Relaxed structures: Co2CuSi2

In Co2CuSi2, every Cu atom was replaced by Zn, Ag or Au. Each began in the structure of Co2CuSi2, and the atoms and the lattice relaxed within its symmetry.

Co2ZnSi2 (P4/mbm), unstable to distortion according to a learned potential, relaxed in PBEsol:
{"group": "P4/mbm", "cell": {"a": 6.68, "c": 2.56}, "sites": [["Co", "4g", 0.1499, 0.6499, 0], ["Si", "4h", 0.1434, 0.3566, 0.5], ["Zn", "2b", 0, 0, 0.5]]}

Co2AgSi2 (P4/mbm), relaxed in PBEsol:
{"group": "P4/mbm", "cell": {"a": 6.728, "c": 2.616}, "sites": [["Ag", "2b", 0, 0, 0.5], ["Co", "4g", 0.1449, 0.6449, 0], ["Si", "4h", 0.1451, 0.3549, 0.5]]}

Co2AuSi2 (P4/mbm), relaxed in PBEsol:
{"group": "P4/mbm", "cell": {"a": 6.72, "c": 2.653}, "sites": [["Au", "2b", 0, 0, 0.5], ["Co", "4g", 0.1436, 0.6436, 0], ["Si", "4h", 0.145, 0.355, 0.5]]}

Co2AgSi2 (P4/mbm), held on the lattice of Co2CuSi2, relaxed in r2SCAN:
{"group": "P4/mbm", "cell": {"a": 6.551, "c": 2.568}, "sites": [["Ag", "2b", 0, 0, 0.5], ["Co", "4g", 0.1466, 0.6466, 0], ["Si", "4h", 0.1437, 0.3563, 0.5]]}

Co2AgSi2 (P4/mbm), held on the lattice of Co2CuSi2, relaxed in PBEsol:
{"group": "P4/mbm", "cell": {"a": 6.54, "c": 2.571}, "sites": [["Ag", "2b", 0, 0, 0.5], ["Co", "4g", 0.1466, 0.6466, 0], ["Si", "4h", 0.1444, 0.3556, 0.5]]}
